Relaxed structures: K2GeF6

Films of K2GeF6 with (110) faces were cut to different thicknesses. Each has the bulk's composition, and bare surfaces. Indices refer to the conventional cell of the ordered crystal (Fm-3m). The in-plane lattice was held at the bulk's, and all atoms relaxed.

K2GeF6 (Fm-3m), relaxed in r2SCAN+D3(BJ):
{"group": "Fm-3m", "cell": {"a": 8.086}, "sites": [["F", "24e", 0, 0, 0.2228], ["Ge", "4a", 0, 0, 0], ["K", "8c", 0.25, 0.25, 0.25]]}

The (110) surface of K2GeF6 (Fm-3m), 5.8 Å film, relaxed in HSE06:
18
Lattice="5.8898 0 0 0 8.3294 0 0 0 18.472" pbc="T T F"
F 1.614 4.165 6.676
F 4.276 4.165 6.676
K 0 2.254 7.88
F 2.945 2.364 7.915
Ge 2.945 4.165 7.862
F 2.945 5.965 7.915
K 0 6.075 7.88
F 1.692 4.165 9.193
F 4.198 4.165 9.193
F 1.253 0 9.279
F 4.637 0 9.279
Ge 0 0 10.61
F 0 1.8 10.558
K 2.945 1.911 10.592
K 2.945 6.419 10.592
F 0 6.529 10.558
F 1.331 0 11.796
F 4.559 0 11.796

The (110) surface of K2GeF6 (Fm-3m), 5.8 Å film, relaxed in PBEsol:
18
Lattice="5.8143 0 0 0 8.2226 0 0 0 18.472" pbc="T T F"
F 1.565 4.111 6.669
F 4.25 4.111 6.669
K 0 2.221 7.902
F 2.907 2.297 7.914
Ge 2.907 4.111 7.86
F 2.907 5.925 7.914
K 0 6.002 7.902
F 1.647 4.111 9.205
F 4.167 4.111 9.205
F 1.26 0 9.267
F 4.554 0 9.267
Ge 0 0 10.612
F 0 1.814 10.558
K 2.907 1.89 10.57
K 2.907 6.332 10.57
F 0 6.409 10.558
F 1.343 0 11.803
F 4.472 0 11.803

The (110) surface of K2GeF6 (Fm-3m), 5.8 Å film, relaxed in r2SCAN:
18
Lattice="5.7694 0 0 0 8.1591 0 0 0 18.472" pbc="T T F"
F 1.555 4.08 6.666
F 4.214 4.08 6.666
K 0 2.178 7.888
F 2.885 2.277 7.91
Ge 2.885 4.08 7.853
F 2.885 5.882 7.91
K 0 5.981 7.888
F 1.631 4.08 9.189
F 4.139 4.08 9.189
F 1.254 0 9.283
F 4.515 0 9.283
Ge 0 0 10.619
F 0 1.803 10.562
K 2.885 1.902 10.584
K 2.885 6.258 10.584
F 0 6.356 10.562
F 1.33 0 11.806
F 4.44 0 11.806

The (110) surface of K2GeF6 (Fm-3m), 5.8 Å film, relaxed in r2SCAN+D3(BJ):
18
Lattice="5.7177 0 0 0 8.0861 0 0 0 18.472" pbc="T T F"
F 1.531 4.043 6.654
F 4.186 4.043 6.654
Ge 2.859 4.043 7.841
K 0 2.137 7.882
F 2.859 2.241 7.9
F 2.859 5.845 7.9
K 0 5.95 7.882
F 1.607 4.043 9.178
F 4.111 4.043 9.178
F 1.252 0 9.294
F 4.465 0 9.294
Ge 0 0 10.631
F 0 1.802 10.572
K 2.859 1.907 10.59
K 2.859 6.18 10.59
F 0 6.284 10.572
F 1.328 0 11.818
F 4.39 0 11.818

The (110) surface of K2GeF6 (Fm-3m), 8.7 Å film, relaxed in HSE06:
27
Lattice="5.8898 0 0 0 8.3294 0 0 0 21.3791" pbc="T T F"
F 1.613 4.165 6.584
F 4.276 4.165 6.584
F 2.945 2.364 7.844
Ge 2.945 4.165 7.766
F 2.945 5.966 7.844
K 0 2.276 7.89
K 0 6.053 7.89
F 1.68 4.165 9.089
F 4.21 4.165 9.089
F 1.265 0 9.409
F 4.625 0 9.409
Ge 0 0 10.69
F 0 1.802 10.69
K 2.945 2.12 10.69
K 2.945 6.21 10.69
F 0 6.527 10.69
F 1.265 0 11.971
F 4.625 0 11.971
F 1.68 4.165 12.291
F 4.21 4.165 12.291
K 0 2.276 13.489
F 2.945 2.364 13.535
F 2.945 5.966 13.535
K 0 6.053 13.489
Ge 2.945 4.165 13.613
F 1.613 4.165 14.796
F 4.276 4.165 14.796

The (110) surface of K2GeF6 (Fm-3m), 8.7 Å film, relaxed in PBEsol:
27
Lattice="5.8143 0 0 0 8.2226 0 0 0 21.3791" pbc="T T F"
F 1.564 4.111 6.604
F 4.25 4.111 6.604
Ge 2.907 4.111 7.793
K 0 2.243 7.926
F 2.907 2.297 7.874
F 2.907 5.925 7.874
K 0 5.98 7.926
F 1.634 4.111 9.129
F 4.18 4.111 9.129
F 1.273 0 9.398
F 4.541 0 9.398
Ge 0 0 10.69
F 0 1.816 10.69
K 2.907 2.096 10.69
K 2.907 6.126 10.69
F 0 6.407 10.69
F 1.273 0 11.981
F 4.541 0 11.981
F 1.634 4.111 12.251
F 4.18 4.111 12.251
K 0 2.243 13.453
F 2.907 2.297 13.505
F 2.907 5.925 13.505
K 0 5.98 13.453
Ge 2.907 4.111 13.586
F 1.564 4.111 14.775
F 4.25 4.111 14.775

The (110) surface of K2GeF6 (Fm-3m), 8.7 Å film, relaxed in r2SCAN:
27
Lattice="5.7694 0 0 0 8.1591 0 0 0 21.3791" pbc="T T F"
F 1.555 4.08 6.619
F 4.214 4.08 6.619
Ge 2.885 4.08 7.805
K 0 2.199 7.918
F 2.885 2.276 7.883
F 2.885 5.883 7.883
K 0 5.96 7.918
F 1.62 4.08 9.13
F 4.15 4.08 9.13
F 1.267 0 9.407
F 4.503 0 9.407
Ge 0 0 10.69
F 0 1.803 10.69
K 2.885 2.077 10.69
K 2.885 6.082 10.69
F 0 6.356 10.69
F 1.267 0 11.973
F 4.503 0 11.973
F 1.62 4.08 12.249
F 4.15 4.08 12.249
K 0 2.199 13.461
F 2.885 2.276 13.496
F 2.885 5.883 13.496
K 0 5.96 13.461
Ge 2.885 4.08 13.574
F 1.555 4.08 14.76
F 4.214 4.08 14.76

The (110) surface of K2GeF6 (Fm-3m), 8.7 Å film, relaxed in r2SCAN+D3(BJ):
27
Lattice="5.7177 0 0 0 8.0861 0 0 0 21.3791" pbc="T T F"
F 1.532 4.043 6.619
F 4.186 4.043 6.619
Ge 2.859 4.043 7.806
K 0 2.158 7.916
F 2.859 2.239 7.883
F 2.859 5.847 7.883
K 0 5.928 7.916
F 1.596 4.043 9.131
F 4.122 4.043 9.131
F 1.266 0 9.406
F 4.452 0 9.406
Ge 0 0 10.69
F 0 1.801 10.69
K 2.859 2.065 10.69
K 2.859 6.021 10.69
F 0 6.285 10.69
F 1.266 0 11.973
F 4.452 0 11.973
F 1.596 4.043 12.248
F 4.122 4.043 12.248
K 0 2.158 13.463
F 2.859 2.239 13.496
F 2.859 5.847 13.496
K 0 5.928 13.463
Ge 2.859 4.043 13.574
F 1.532 4.043 14.76
F 4.186 4.043 14.76

The (110) surface of K2GeF6 (Fm-3m), 11.6 Å film, relaxed in r2SCAN+D3(BJ):
36
Lattice="5.7177 0 0 0 8.0861 0 0 0 24.2863" pbc="T T F"
F 1.534 4.043 6.661
F 4.184 4.043 6.661
K 0 2.159 7.93
F 2.859 2.24 7.924
Ge 2.859 4.043 7.85
F 2.859 5.846 7.924
K 0 5.927 7.93
F 1.597 4.043 9.176
F 4.121 4.043 9.176
F 1.263 0 9.38
F 4.455 0 9.38
Ge 0 0 10.668
F 0 1.801 10.679
K 2.859 2.047 10.719
K 2.859 6.039 10.719
F 0 6.285 10.679
F 1.278 0 11.936
F 4.44 0 11.936
F 1.581 4.043 12.35
F 4.137 4.043 12.35
K 0 1.996 13.568
F 2.859 2.242 13.607
Ge 2.859 4.043 13.618
F 2.859 5.844 13.607
K 0 6.09 13.568
F 1.596 4.043 14.906
F 4.122 4.043 14.906
F 1.262 0 15.11
F 4.456 0 15.11
Ge 0 0 16.436
F 0 1.803 16.362
K 2.859 1.884 16.357
K 2.859 6.202 16.357
F 0 6.283 16.362
F 1.325 0 17.626
F 4.392 0 17.626
